Relaxed structures: ScNi

In ScNi, a fraction x of the Ni atoms was replaced by Pt. Every composition used one cell of 6 atoms with 3 of these sites, and the atoms and the lattice relaxed.

ScNi (R-3m), relaxed in PBEsol (VASP):
{"group": "R-3m", "cell": {"a": 4.418, "c": 5.409}, "sites": [["Ni", "3a", 0, 0, 0], ["Sc", "3b", 0, 0, 0.5]]}

ScNi (started in R-3m), relaxed in LDA (Quantum ESPRESSO):
{"group": "Pm-3m", "cell": {"a": 3.08}, "sites": [["Ni", "1a", 0, 0, 0], ["Sc", "1b", 0.5, 0.5, 0.5]]}

Sc3Ni2Pt (P-3m1), relaxed in LDA (Quantum ESPRESSO):
{"group": "P-3m1", "cell": {"a": 4.43, "c": 5.448}, "sites": [["Ni", "2d", "1/3", "2/3", 0.6645], ["Pt", "1a", 0, 0, 0], ["Sc", "1b", 0, 0, 0.5], ["Sc", "2d", "1/3", "2/3", 0.177]]}

Sc3NiPt2 (P-3m1), relaxed in LDA (Quantum ESPRESSO):
{"group": "P-3m1", "cell": {"a": 4.497, "c": 5.535}, "sites": [["Ni", "1a", 0, 0, 0], ["Pt", "2d", "1/3", "2/3", 0.6744], ["Sc", "1b", 0, 0, 0.5], ["Sc", "2d", "1/3", "2/3", 0.1612]]}

ScPt (Pm-3m), relaxed in LDA (Quantum ESPRESSO):
{"group": "Pm-3m", "cell": {"a": 3.226}, "sites": [["Pt", "1a", 0, 0, 0], ["Sc", "1b", 0.5, 0.5, 0.5]]}
